Relaxed structures: TaWSe2Te2

In TaWSe2Te2, every Ta atom was replaced by V, Nb or Mo. Each began in the structure of TaWSe2Te2, and the atoms and the lattice relaxed within its symmetry.

TaWSe2Te2 (P3m1), relaxed in rev-vdW-DF2 (CP2K):
{"group": "P3m1", "cell": {"a": 3.518, "c": 13.686}, "sites": [["Se", "1a", 0, 0, 0.3839], ["Se", "1c", "2/3", "1/3", 0.6133], ["Ta", "1a", 0, 0, 0.7317], ["Te", "1a", 0, 0, 0.1307], ["Te", "1c", "2/3", "1/3", 0.8734], ["W", "1c", "2/3", "1/3", 0.267]]}

VWSe2Te2 (P3m1), spin-polarized, relaxed in r2SCAN+rVV10 (our DFT code):
{"group": "P3m1", "cell": {"a": 3.443, "c": 13.529}, "sites": [["Se", "1a", 0, 0, 0.3856], ["Se", "1c", "2/3", "1/3", 0.6204], ["Te", "1a", 0, 0, 0.1306], ["Te", "1c", "2/3", "1/3", 0.8656], ["V", "1a", 0, 0, 0.7306], ["W", "1c", "2/3", "1/3", 0.2673]]}

VWSe2Te2 (P3m1), spin-polarized, relaxed in rVV10 (our DFT code):
{"group": "P3m1", "cell": {"a": 3.491, "c": 13.553}, "sites": [["Se", "1a", 0, 0, 0.3881], ["Se", "1c", "2/3", "1/3", 0.6187], ["Te", "1a", 0, 0, 0.1286], ["Te", "1c", "2/3", "1/3", 0.8669], ["V", "1a", 0, 0, 0.7299], ["W", "1c", "2/3", "1/3", 0.2678]]}

NbWSe2Te2 (P3m1), relaxed in r2SCAN+rVV10 (our DFT code):
{"group": "P3m1", "cell": {"a": 3.493, "c": 13.618}, "sites": [["Nb", "1a", 0, 0, 0.7318], ["Se", "1a", 0, 0, 0.3827], ["Se", "1c", "2/3", "1/3", 0.6135], ["Te", "1a", 0, 0, 0.1321], ["Te", "1c", "2/3", "1/3", 0.8733], ["W", "1c", "2/3", "1/3", 0.2666]]}

NbWSe2Te2 (P3m1), relaxed in rev-vdW-DF2 (CP2K):
{"group": "P3m1", "cell": {"a": 3.52, "c": 13.677}, "sites": [["Nb", "1a", 0, 0, 0.731], ["Se", "1a", 0, 0, 0.3843], ["Se", "1c", "2/3", "1/3", 0.6123], ["Te", "1a", 0, 0, 0.1311], ["Te", "1c", "2/3", "1/3", 0.8738], ["W", "1c", "2/3", "1/3", 0.2675]]}

VWSe2Te2 (P3m1), held on the lattice of TaWSe2Te2, spin-polarized, relaxed in r2SCAN+rVV10 (our DFT code):
{"group": "P3m1", "cell": {"a": 3.491, "c": 13.621}, "sites": [["Se", "1a", 0, 0, 0.384], ["Se", "1c", "2/3", "1/3", 0.6216], ["Te", "1a", 0, 0, 0.1331], ["Te", "1c", "2/3", "1/3", 0.8635], ["V", "1a", 0, 0, 0.7301], ["W", "1c", "2/3", "1/3", 0.2677]]}

VWSe2Te2 (P3m1), held on the lattice of TaWSe2Te2, spin-polarized, relaxed in rVV10 (our DFT code):
{"group": "P3m1", "cell": {"a": 3.544, "c": 13.663}, "sites": [["Se", "1a", 0, 0, 0.386], ["Se", "1c", "2/3", "1/3", 0.6203], ["Te", "1a", 0, 0, 0.1312], ["Te", "1c", "2/3", "1/3", 0.8649], ["V", "1a", 0, 0, 0.7297], ["W", "1c", "2/3", "1/3", 0.2679]]}
